Relaxed structures: Pd3Zn3SnGe

Biaxial strain was applied to Pd3Zn3SnGe in the (001) plane. Positive strain is tensile. Indices refer to the conventional cell of the ordered crystal (Pm). The atoms and the rest of the lattice relaxed, so that the only stress is the imposed one.

Pd3Zn3SnGe (Pm), +1.2% biaxial strain in the (001) plane, relaxed in PBEsol (VASP):
{"group": "Pm", "cell": {"a": 4.778, "b": 4.523, "c": 5.693, "beta": 91.62}, "sites": [["Ge", "1a", 0.3212, 0, 0.9967], ["Pd", "1a", 0.8065, 0, 0.7572], ["Pd", "1b", 0.1646, 0.5, 0.2491], ["Pd", "1b", 0.2018, 0.5, 0.7604], ["Sn", "1b", 0.6811, 0.5, 0.4981], ["Zn", "1a", 0.2876, 0, 0.5118], ["Zn", "1a", 0.8447, 0, 0.2305], ["Zn", "1b", 0.6925, 0.5, 0.9962]]}

Pd3Zn3SnGe (Pm), +2.4% biaxial strain in the (001) plane, relaxed in PBEsol (VASP):
{"group": "Pm", "cell": {"a": 4.835, "b": 4.577, "c": 5.608, "beta": 91.68}, "sites": [["Ge", "1a", 0.3226, 0, 0.9978], ["Pd", "1a", 0.8109, 0, 0.754], ["Pd", "1b", 0.1601, 0.5, 0.2502], ["Pd", "1b", 0.2012, 0.5, 0.76], ["Sn", "1b", 0.6772, 0.5, 0.498], ["Zn", "1a", 0.2913, 0, 0.5113], ["Zn", "1a", 0.8456, 0, 0.2336], ["Zn", "1b", 0.6911, 0.5, 0.9952]]}

Pd3Zn3SnGe (Pm), +3.6% biaxial strain in the (001) plane, relaxed in PBEsol (VASP):
{"group": "Pm", "cell": {"a": 4.892, "b": 4.63, "c": 5.538, "beta": 91.84}, "sites": [["Ge", "1a", 0.3233, 0, 0.9991], ["Pd", "1a", 0.8145, 0, 0.7501], ["Pd", "1b", 0.1555, 0.5, 0.2519], ["Pd", "1b", 0.2021, 0.5, 0.7607], ["Sn", "1b", 0.6738, 0.5, 0.4975], ["Zn", "1a", 0.2935, 0, 0.5115], ["Zn", "1a", 0.846, 0, 0.2351], ["Zn", "1b", 0.6913, 0.5, 0.994]]}

Pd3Zn3SnGe (Pm), +3.6% biaxial strain in the (001) plane, other dimensions held, relaxed in PBEsol (VASP):
{"group": "Pm", "cell": {"a": 4.892, "b": 4.63, "c": 5.79, "beta": 91.61}, "sites": [["Ge", "1a", 0.3228, 0, 0.9937], ["Pd", "1a", 0.8055, 0, 0.7566], ["Pd", "1b", 0.1586, 0.5, 0.2529], ["Pd", "1b", 0.2043, 0.5, 0.7642], ["Sn", "1b", 0.678, 0.5, 0.498], ["Zn", "1a", 0.2798, 0, 0.517], ["Zn", "1a", 0.852, 0, 0.2257], ["Zn", "1b", 0.6991, 0.5, 0.9919]]}
